Relaxed structures: Mg3Y3RhAgCu

In Mg3Y3RhAgCu, every Cu atom was replaced by Zn or Au. Each began in the structure of Mg3Y3RhAgCu, and the atoms and the lattice relaxed within its symmetry.

Mg3Y3RhAgCu (P-6), relaxed in PBEsol (Quantum ESPRESSO):
{"group": "P-6", "cell": {"a": 7.514, "c": 3.899}, "sites": [["Ag", "1d", "1/3", "2/3", 0.5], ["Cu", "1a", 0, 0, 0], ["Mg", "3k", 0.0025, 0.7575, 0.5], ["Rh", "1f", "2/3", "1/3", 0.5], ["Y", "3j", 0.423, 0.025, 0]]}

Mg3Y3RhAgCu (P-6), relaxed in vdW-DF3-opt2 (Quantum ESPRESSO):
{"group": "P-6", "cell": {"a": 7.539, "c": 3.919}, "sites": [["Ag", "1d", "1/3", "2/3", 0.5], ["Cu", "1a", 0, 0, 0], ["Mg", "3k", 0.0022, 0.7577, 0.5], ["Rh", "1f", "2/3", "1/3", 0.5], ["Y", "3j", 0.4225, 0.0247, 0]]}

Mg3Y3RhAgZn (P-6), relaxed in PBEsol (Quantum ESPRESSO):
{"group": "P-6", "cell": {"a": 7.674, "c": 3.822}, "sites": [["Ag", "1d", "1/3", "2/3", 0.5], ["Mg", "3k", 0.004, 0.7503, 0.5], ["Rh", "1f", "2/3", "1/3", 0.5], ["Y", "3j", 0.4257, 0.0265, 0], ["Zn", "1a", 0, 0, 0]]}

Mg3Y3RhAgZn (P-6), relaxed in vdW-DF3-opt2 (Quantum ESPRESSO):
{"group": "P-6", "cell": {"a": 7.695, "c": 3.846}, "sites": [["Ag", "1d", "1/3", "2/3", 0.5], ["Mg", "3k", 0.0036, 0.7503, 0.5], ["Rh", "1f", "2/3", "1/3", 0.5], ["Y", "3j", 0.4251, 0.0262, 0], ["Zn", "1a", 0, 0, 0]]}

Mg3Y3RhAgAu (P-6), relaxed in PBEsol (Quantum ESPRESSO):
{"group": "P-6", "cell": {"a": 7.52, "c": 3.989}, "sites": [["Ag", "1d", "1/3", "2/3", 0.5], ["Au", "1a", 0, 0, 0], ["Mg", "3k", 0.0018, 0.7501, 0.5], ["Rh", "1f", "2/3", "1/3", 0.5], ["Y", "3j", 0.4232, 0.0263, 0]]}

Mg3Y3RhAgAu (P-6), relaxed in vdW-DF3-opt2 (Quantum ESPRESSO):
{"group": "P-6", "cell": {"a": 7.551, "c": 4.007}, "sites": [["Ag", "1d", "1/3", "2/3", 0.5], ["Au", "1a", 0, 0, 0], ["Mg", "3k", 0.0014, 0.7496, 0.5], ["Rh", "1f", "2/3", "1/3", 0.5], ["Y", "3j", 0.4231, 0.026, 0]]}
